Relaxed structures: HfO2

Superlattices of HfO2 and ZrO2 were built with (100) interfaces. Each has n planes of Hf and then n of Zr, and n was varied. Each stands free: its atoms and lattice relaxed, so the two kinds of layer share one in-plane lattice. The two pure crystals are given unstrained, in the same structure.

HfO2 (Pmn21), relaxed in PBEsol+SOC (VASP):
{"group": "Pmn2_1", "cell": {"a": 3.393, "b": 5.111, "c": 3.775}, "sites": [["Hf", "2a", 0, 0.2372, 0.9979], ["O", "2a", 0, 0.0537, 0.5048], ["O", "2a", 0, 0.5681, 0.6579]]}

HfZrO4 (Pm), 1 + 1 superlattice, relaxed in HSE06 (our DFT code):
{"group": "Pm", "cell": {"a": 3.762, "b": 3.453, "c": 5.182, "beta": 90.22}, "sites": [["Hf", "1b", 0.4959, 0.5, 0.2383], ["O", "1a", 0.357, 0, 0.432], ["O", "1a", 0.4881, 0, 0.946], ["O", "1b", 0.8545, 0.5, 0.5674], ["O", "1b", 0.9887, 0.5, 0.0564], ["Zr", "1a", 0.9947, 0, 0.76]]}

HfZrO4 (Pm), 1 + 1 superlattice, relaxed in PBEsol (our DFT code):
{"group": "Pm", "cell": {"a": 3.778, "b": 3.431, "c": 5.157, "beta": 90.2}, "sites": [["Hf", "1b", 0.5001, 0.5, 0.2372], ["O", "1a", 0.3497, 0, 0.4313], ["O", "1a", 0.4916, 0, 0.9472], ["O", "1b", 0.8465, 0.5, 0.5673], ["O", "1b", 0.9919, 0.5, 0.056], ["Zr", "1a", 0.9992, 0, 0.761]]}

HfZrO4 (Pm), 1 + 1 superlattice, relaxed in r2SCAN (our DFT code):
{"group": "Pm", "cell": {"a": 3.768, "b": 3.458, "c": 5.194, "beta": 90.25}, "sites": [["Hf", "1b", 0.4968, 0.5, 0.2383], ["O", "1a", 0.3569, 0, 0.4307], ["O", "1a", 0.4884, 0, 0.9458], ["O", "1b", 0.8528, 0.5, 0.5673], ["O", "1b", 0.9888, 0.5, 0.058], ["Zr", "1a", 0.9953, 0, 0.7599]]}

HfZrO4 (Pm), 1 + 1 superlattice, relaxed in PBEsol+SOC (VASP):
{"group": "Pm", "cell": {"a": 3.772, "b": 3.426, "c": 5.147, "beta": 90.22}, "sites": [["Hf", "1b", 0.4998, 0.5, 0.237], ["O", "1a", 0.3508, 0, 0.4309], ["O", "1a", 0.4918, 0, 0.9486], ["O", "1b", 0.8457, 0.5, 0.566], ["O", "1b", 0.9918, 0.5, 0.0566], ["Zr", "1a", 0.9992, 0, 0.7608]]}

HfZrO4 (P21), 2 + 2 superlattice, relaxed in HSE06 (our DFT code):
{"group": "P2_1", "cell": {"a": 5.182, "b": 3.761, "c": 6.906, "beta": 90.01}, "sites": [["Hf", "2a", 0.2379, 0.4966, 0.6245], ["O", "2a", 0.0547, 0.9872, 0.1265], ["O", "2a", 0.0559, 0.9895, 0.6235], ["O", "2a", 0.4322, 0.358, 0.8741], ["O", "2a", 0.4324, 0.354, 0.3759], ["Zr", "2a", 0.2405, 0.4938, 0.1255]]}

HfZrO4 (P21), 2 + 2 superlattice, relaxed in PBEsol (our DFT code):
{"group": "P2_1", "cell": {"a": 5.157, "b": 3.777, "c": 6.863, "beta": 90.01}, "sites": [["Hf", "2a", 0.2369, 0.501, 0.6244], ["O", "2a", 0.0534, 0.9903, 0.1266], ["O", "2a", 0.0555, 0.9928, 0.6234], ["O", "2a", 0.432, 0.3461, 0.3764], ["O", "2a", 0.4321, 0.351, 0.8736], ["Zr", "2a", 0.2394, 0.4978, 0.1256]]}

HfZrO4 (P21), 2 + 2 superlattice, relaxed in r2SCAN (our DFT code):
{"group": "P2_1", "cell": {"a": 5.194, "b": 3.767, "c": 6.917, "beta": 90.01}, "sites": [["Hf", "2a", 0.2378, 0.4978, 0.6243], ["O", "2a", 0.055, 0.987, 0.127], ["O", "2a", 0.0574, 0.9897, 0.623], ["O", "2a", 0.4318, 0.3583, 0.8733], ["O", "2a", 0.4318, 0.3523, 0.3767], ["Zr", "2a", 0.2408, 0.4938, 0.1258]]}

HfZrO4 (Pm), 3 + 3 superlattice, relaxed in HSE06 (our DFT code):
{"group": "Pm", "cell": {"a": 3.761, "b": 10.36, "c": 5.182, "beta": 90.07}, "sites": [["Hf", "1b", 0.9976, 0.5, 0.7616], ["Hf", "2c", 0.4967, 0.3341, 0.2384], ["O", "1a", 0.8594, 0, 0.5671], ["O", "1a", 0.9858, 0, 0.0551], ["O", "1b", 0.3531, 0.5, 0.4319], ["O", "1b", 0.4906, 0.5, 0.9447], ["O", "2c", 0.3583, 0.1676, 0.4324], ["O", "2c", 0.4869, 0.1681, 0.9454], ["O", "2c", 0.8539, 0.3343, 0.5678], ["O", "2c", 0.9896, 0.3347, 0.0559], ["Zr", "1a", 0.4926, 0, 0.2401], ["Zr", "2c", 0.9936, 0.1674, 0.7599]]}

HfZrO4 (Pm), 3 + 3 superlattice, relaxed in PBEsol (our DFT code):
{"group": "Pm", "cell": {"a": 3.777, "b": 10.296, "c": 5.157, "beta": 90.07}, "sites": [["Hf", "1b", 0.0019, 0.5, 0.7626], ["Hf", "2c", 0.5009, 0.3343, 0.2374], ["O", "1a", 0.8521, 0, 0.5668], ["O", "1a", 0.989, 0, 0.0539], ["O", "1b", 0.3453, 0.5, 0.4312], ["O", "1b", 0.4939, 0.5, 0.945], ["O", "2c", 0.3511, 0.1681, 0.4322], ["O", "2c", 0.4902, 0.1683, 0.9466], ["O", "2c", 0.8461, 0.3348, 0.5681], ["O", "2c", 0.9928, 0.3349, 0.0555], ["Zr", "1a", 0.4967, 0, 0.239], ["Zr", "2c", 0.9979, 0.1676, 0.761]]}

HfZrO4 (Pm), 3 + 3 superlattice, relaxed in r2SCAN (our DFT code):
{"group": "Pm", "cell": {"a": 3.766, "b": 10.378, "c": 5.195, "beta": 90.09}, "sites": [["Hf", "1b", 0.9989, 0.5, 0.7618], ["Hf", "2c", 0.4977, 0.3346, 0.2384], ["O", "1a", 0.8601, 0, 0.5668], ["O", "1a", 0.9852, 0, 0.0556], ["O", "1b", 0.3515, 0.5, 0.4307], ["O", "1b", 0.4911, 0.5, 0.9433], ["O", "2c", 0.3589, 0.1685, 0.4319], ["O", "2c", 0.4866, 0.1687, 0.945], ["O", "2c", 0.8524, 0.3352, 0.5683], ["O", "2c", 0.9898, 0.3353, 0.0574], ["Zr", "1a", 0.4922, 0, 0.2405], ["Zr", "2c", 0.9936, 0.1679, 0.7596]]}

HfZrO4 (P21), 4 + 4 superlattice, relaxed in HSE06 (our DFT code):
{"group": "P2_1", "cell": {"a": 5.182, "b": 3.76, "c": 13.814, "beta": 90.01}, "sites": [["Hf", "2a", 0.238, 0.4966, 0.6866], ["Hf", "2a", 0.2388, 0.4978, 0.4379], ["O", "2a", 0.055, 0.9867, 0.1888], ["O", "2a", 0.0552, 0.9854, 0.9372], ["O", "2a", 0.0554, 0.991, 0.4378], ["O", "2a", 0.0556, 0.9897, 0.6862], ["O", "2a", 0.4316, 0.3527, 0.5623], ["O", "2a", 0.4322, 0.3586, 0.8115], ["O", "2a", 0.4325, 0.3538, 0.3135], ["O", "2a", 0.4332, 0.3599, 0.0627], ["Zr", "2a", 0.2397, 0.4923, 0.9371], ["Zr", "2a", 0.2405, 0.4935, 0.1883]]}

HfZrO4 (P21), 4 + 4 superlattice, relaxed in PBEsol (our DFT code):
{"group": "P2_1", "cell": {"a": 5.157, "b": 3.777, "c": 13.728, "beta": 90.0}, "sites": [["Hf", "2a", 0.237, 0.5009, 0.6864], ["Hf", "2a", 0.2378, 0.502, 0.438], ["O", "2a", 0.0537, 0.99, 0.1891], ["O", "2a", 0.0539, 0.9888, 0.9371], ["O", "2a", 0.055, 0.9941, 0.4379], ["O", "2a", 0.0553, 0.9929, 0.6859], ["O", "2a", 0.431, 0.3451, 0.5622], ["O", "2a", 0.432, 0.3514, 0.811], ["O", "2a", 0.4321, 0.346, 0.314], ["O", "2a", 0.4333, 0.3524, 0.0629], ["Zr", "2a", 0.2387, 0.4967, 0.937], ["Zr", "2a", 0.2394, 0.4978, 0.1886]]}

HfZrO4 (P21), 4 + 4 superlattice, relaxed in r2SCAN (our DFT code):
{"group": "P2_1", "cell": {"a": 5.195, "b": 3.765, "c": 13.84, "beta": 90.01}, "sites": [["Hf", "2a", 0.238, 0.4977, 0.686], ["Hf", "2a", 0.2387, 0.499, 0.4381], ["O", "2a", 0.0553, 0.9863, 0.1895], ["O", "2a", 0.0556, 0.9846, 0.937], ["O", "2a", 0.0567, 0.9914, 0.438], ["O", "2a", 0.0571, 0.9898, 0.6855], ["O", "2a", 0.4305, 0.3513, 0.562], ["O", "2a", 0.4318, 0.3593, 0.8106], ["O", "2a", 0.4319, 0.3524, 0.3144], ["O", "2a", 0.4334, 0.3608, 0.063], ["Zr", "2a", 0.2402, 0.4919, 0.9369], ["Zr", "2a", 0.2408, 0.4935, 0.189]]}

ZrO2 (P42/nmc), relaxed in PBEsol+SOC (VASP):
{"group": "P4_2/nmc", "origin": 2, "cell": {"a": 3.587, "c": 5.177}, "sites": [["O", "4d", 0.25, 0.25, 0.0477], ["Zr", "2a", 0.25, 0.75, 0.25]]}
